Relaxed structures: Hf5ZrN6

Films of Hf5ZrN6 with (100) faces were cut to different thicknesses. Each has the bulk's composition, and bare surfaces. Indices refer to the conventional cell of the ordered crystal (C2/m). On the cubic axes of the simpler crystal in which Zr and Hf aren't told apart, (100) is of the type {110}. The in-plane lattice was held at the bulk's, and all atoms relaxed.

Hf5ZrN6 (C2/m), relaxed in PBE (VASP):
{"group": "C2/m", "cell": {"a": 10.683, "b": 3.206, "c": 9.095, "beta": 115.25}, "sites": [["Hf", "2c", 0, 0, 0.5], ["Hf", "4i", 0.1648, 0.5, 0.8339], ["Hf", "4i", 0.1666, 0.5, 0.3319], ["N", "4i", 0.0009, 0, 0.2541], ["N", "4i", 0.1667, 0.5, 0.5835], ["N", "4i", 0.173, 0.5, 0.0864], ["Zr", "2a", 0, 0, 0]]}

The (100) surface of Hf5ZrN6 (C2/m), 4.8 Å film, relaxed in PBE (VASP):
12
Lattice="9.0953 0 0 0 3.2062 0 0 0 16.3425" pbc="T T F"
Hf 0.085 0 6.635
N 2.22 0 6.6
Hf 4.597 0 6.659
N 6.747 0 6.652
Zr 2.278 1.603 8.171
N 4.569 1.603 8.181
Hf 6.826 1.603 8.171
N 9.082 1.603 8.161
N 2.336 0 9.742
Hf 4.471 0 9.708
N 6.904 0 9.691
Hf 9.055 0 9.683

The (100) surface of Hf5ZrN6 (C2/m), 9.7 Å film, relaxed in PBE (VASP):
24
Lattice="9.0953 0 0 0 3.2062 0 0 0 21.174" pbc="T T F"
N 2.281 0 6.607
Hf 4.502 0 6.646
Hf 0.053 0 6.664
N 6.831 0 6.66
Hf 6.829 1.603 8.047
Zr 2.278 1.603 8.119
N 4.581 1.603 8.136
N 9.074 1.603 8.153
Hf 4.544 0 9.74
Hf 0.016 0 9.759
N 2.277 0 9.835
N 6.831 0 9.781
N 4.558 1.603 11.339
N 0.004 1.603 11.393
Hf 2.291 1.603 11.434
Hf 6.818 1.603 11.415
N 2.254 0 13.038
N 6.855 0 13.021
Hf 0.006 0 13.127
Zr 4.557 0 13.055
N 0.004 1.603 14.514
Hf 2.333 1.603 14.528
Hf 6.781 1.603 14.51
N 4.554 1.603 14.567

The (100) surface of Hf5ZrN6 (C2/m), 14.5 Å film, relaxed in PBE (VASP):
36
Lattice="9.0953 0 0 0 3.2062 0 0 0 26.0055" pbc="T T F"
N 2.282 0 6.613
Hf 0.062 0 6.675
Hf 4.501 0 6.654
N 6.835 0 6.663
Hf 6.83 1.603 8.045
Zr 2.284 1.603 8.128
N 4.584 1.603 8.13
N 9.077 1.603 8.147
Hf 4.547 0 9.744
Hf 0.02 0 9.762
N 2.283 0 9.848
N 6.831 0 9.787
N 4.56 1.603 11.334
N 0.008 1.603 11.393
Hf 2.301 1.603 11.44
Hf 6.814 1.603 11.418
Hf 0.009 0 13.003
N 2.248 0 13.017
Zr 4.556 0 13.003
N 6.865 0 12.989
N 0.01 1.603 14.612
Hf 2.299 1.603 14.587
Hf 6.811 1.603 14.565
N 4.552 1.603 14.672
N 2.282 0 16.219
N 6.829 0 16.158
Hf 9.093 0 16.244
Hf 4.566 0 16.261
N 0.035 1.603 17.858
N 4.528 1.603 17.876
Zr 6.829 1.603 17.878
Hf 2.283 1.603 17.96
N 2.278 0 19.343
Hf 9.051 0 19.331
Hf 4.612 0 19.352
N 6.831 0 19.392
